Relaxed structures: Ti3Ru

Films of Ti3Ru with (110) faces were cut to different thicknesses. Each has the bulk's composition, and bare surfaces. The in-plane lattice was held at the bulk's, and all atoms relaxed.

The (110) surface of Ti3Ru (Fm-3m), 4.4 Å film, spin-polarized, relaxed in r2SCAN (our DFT code):
8
Lattice="4.4641 0 0 0 6.3132 0 0 0 15.1983" pbc="T T F"
Ti 2.232 3.157 6.236
Ti 0 1.463 6.567
Ti 0 4.85 6.567
Ru 2.232 0 6.855
Ru 0 3.157 8.343
Ti 2.232 1.694 8.632
Ti 2.232 4.619 8.632
Ti 0 0 8.963

The (110) surface of Ti3Ru (Fm-3m), 4.4 Å film, spin-polarized, relaxed in PBEsol (our DFT code):
8
Lattice="4.3966 0 0 0 6.2177 0 0 0 15.1983" pbc="T T F"
Ti 2.198 3.109 6.322
Ti 0 1.437 6.563
Ti 0 4.781 6.563
Ru 2.198 0 6.862
Ru 0 3.109 8.337
Ti 2.198 1.672 8.635
Ti 2.198 4.546 8.635
Ti 0 0 8.877

The (110) surface of Ti3Ru (Fm-3m), 4.4 Å film, spin-polarized, relaxed in BEEF-vdW (VASP) (doubtful):
8
Lattice="4.4689 0 0 0 6.32 0 0 0 15.1983" pbc="T T F"
Ti 2.234 3.16 6.262
Ti 0 1.467 6.564
Ti 0 4.853 6.564
Ru 2.234 0 6.826
Ru 0 3.16 8.372
Ti 2.234 1.693 8.634
Ti 2.234 4.627 8.634
Ti 0 0 8.936

The (110) surface of Ti3Ru (Fm-3m), 6.6 Å film, spin-polarized, relaxed in r2SCAN (our DFT code):
12
Lattice="4.4641 0 0 0 6.3132 0 0 0 17.3966" pbc="T T F"
Ti 2.232 3.157 6.266
Ti 0 1.545 6.524
Ti 0 4.768 6.524
Ru 2.232 0 6.733
Ti 0 0 8.698
Ti 2.232 1.635 8.698
Ru 0 3.157 8.698
Ti 2.232 4.679 8.698
Ru 2.232 0 10.663
Ti 0 1.545 10.873
Ti 0 4.768 10.873
Ti 2.232 3.157 11.131

The (110) surface of Ti3Ru (Fm-3m), 6.6 Å film, spin-polarized, relaxed in PBEsol (our DFT code):
12
Lattice="4.3966 0 0 0 6.2177 0 0 0 17.3966" pbc="T T F"
Ti 2.198 3.109 6.296
Ti 0 1.524 6.586
Ti 0 4.693 6.586
Ru 2.198 0 6.756
Ti 0 0 8.698
Ti 2.198 1.62 8.698
Ru 0 3.109 8.698
Ti 2.198 4.597 8.698
Ru 2.198 0 10.64
Ti 0 1.524 10.811
Ti 0 4.693 10.811
Ti 2.198 3.109 11.101

The (110) surface of Ti3Ru (Fm-3m), 6.6 Å film, spin-polarized, relaxed in BEEF-vdW (VASP):
12
Lattice="4.4689 0 0 0 6.32 0 0 0 17.3966" pbc="T T F"
Ti 2.234 3.16 6.255
Ti 0 1.557 6.561
Ti 0 4.763 6.561
Ru 2.234 0 6.734
Ti 0 0 8.698
Ti 2.234 1.646 8.698
Ru 0 3.16 8.698
Ti 2.234 4.674 8.698
Ru 2.234 0 10.662
Ti 0 1.557 10.835
Ti 0 4.763 10.835
Ti 2.234 3.16 11.141

The (110) surface of Ti3Ru (Fm-3m), 8.8 Å film, spin-polarized, relaxed in r2SCAN (our DFT code):
16
Lattice="4.4641 0 0 0 6.3132 0 0 0 19.595" pbc="T T F"
Ti 2.232 3.157 6.22
Ti 0 1.552 6.53
Ti 0 4.761 6.53
Ru 2.232 0 6.73
Ru 0 3.157 8.632
Ti 0 0 8.725
Ti 2.232 1.611 8.655
Ti 2.232 4.702 8.655
Ti 0 1.545 10.94
Ti 2.232 3.157 10.87
Ti 0 4.768 10.94
Ru 2.232 0 10.963
Ru 0 3.157 12.865
Ti 2.232 1.604 13.065
Ti 2.232 4.709 13.065
Ti 0 0 13.375

The (110) surface of Ti3Ru (Fm-3m), 8.8 Å film, spin-polarized, relaxed in PBEsol (our DFT code):
16
Lattice="4.3966 0 0 0 6.2177 0 0 0 19.595" pbc="T T F"
Ti 2.198 3.109 6.341
Ti 0 1.548 6.588
Ti 0 4.67 6.588
Ru 2.198 0 6.818
Ti 0 0 8.654
Ti 2.198 1.603 8.716
Ru 0 3.109 8.665
Ti 2.198 4.615 8.716
Ru 2.198 0 10.93
Ti 0 1.506 10.879
Ti 2.198 3.109 10.94
Ti 0 4.712 10.879
Ru 0 3.109 12.777
Ti 2.198 1.561 13.007
Ti 2.198 4.657 13.007
Ti 0 0 13.254

The (110) surface of Ti3Ru (Fm-3m), 8.8 Å film, spin-polarized, relaxed in BEEF-vdW (VASP) (doubtful):
16
Lattice="4.4689 0 0 0 6.32 0 0 0 19.595" pbc="T T F"
Ti 2.234 3.16 6.234
Ti 0 1.559 6.542
Ti 0 4.761 6.542
Ru 2.234 0 6.721
Ru 0 3.16 8.639
Ti 0 0 8.71
Ti 2.234 1.615 8.662
Ti 2.234 4.705 8.662
Ti 0 1.545 10.933
Ti 2.234 3.16 10.885
Ti 0 4.775 10.933
Ru 2.234 0 10.956
Ru 0 3.16 12.874
Ti 2.234 1.601 13.053
Ti 2.234 4.719 13.053
Ti 0 0 13.361

The (110) surface of Ti3Ru (Fm-3m), 11.0 Å film, spin-polarized, relaxed in r2SCAN (our DFT code):
20
Lattice="4.4641 0 0 0 6.3132 0 0 0 21.7933" pbc="T T F"
Ti 2.232 3.157 6.206
Ti 0 1.552 6.514
Ti 0 4.761 6.514
Ru 2.232 0 6.713
Ti 2.232 1.614 8.648
Ru 0 3.157 8.631
Ti 2.232 4.7 8.648
Ti 0 0 8.692
Ru 2.232 0 10.897
Ti 0 1.573 10.897
Ti 2.232 3.157 10.897
Ti 0 4.74 10.897
Ti 0 0 13.101
Ti 2.232 1.614 13.145
Ti 2.232 4.7 13.145
Ru 0 3.157 13.162
Ru 2.232 0 15.081
Ti 0 1.552 15.279
Ti 0 4.761 15.279
Ti 2.232 3.157 15.587

The (110) surface of Ti3Ru (Fm-3m), 11.0 Å film, spin-polarized, relaxed in PBEsol (our DFT code):
20
Lattice="4.3966 0 0 0 6.2177 0 0 0 21.7933" pbc="T T F"
Ti 2.198 3.109 6.319
Ti 0 1.54 6.584
Ti 0 4.678 6.584
Ru 2.198 0 6.808
Ti 0 0 8.697
Ti 2.198 1.594 8.703
Ru 0 3.109 8.666
Ti 2.198 4.624 8.703
Ru 2.198 0 10.897
Ti 0 1.55 10.897
Ti 2.198 3.109 10.897
Ti 0 4.668 10.897
Ti 0 0 13.096
Ti 2.198 1.594 13.09
Ru 0 3.109 13.127
Ti 2.198 4.624 13.09
Ru 2.198 0 14.986
Ti 0 1.54 15.209
Ti 0 4.678 15.209
Ti 2.198 3.109 15.475

The (110) surface of Ti3Ru (Fm-3m), 11.0 Å film, spin-polarized, relaxed in BEEF-vdW (VASP) (doubtful):
20
Lattice="4.4689 0 0 0 6.32 0 0 0 21.7933" pbc="T T F"
Ti 2.234 3.16 6.215
Ti 0 1.561 6.529
Ti 0 4.759 6.529
Ru 2.234 0 6.717
Ru 0 3.16 8.626
Ti 0 0 8.693
Ti 2.234 1.62 8.651
Ti 2.234 4.7 8.651
Ru 2.234 0 10.897
Ti 0 1.574 10.897
Ti 2.234 3.16 10.897
Ti 0 4.746 10.897
Ti 0 0 13.1
Ti 2.234 1.62 13.143
Ti 2.234 4.7 13.143
Ru 0 3.16 13.167
Ru 2.234 0 15.077
Ti 0 1.561 15.264
Ti 0 4.759 15.264
Ti 2.234 3.16 15.579
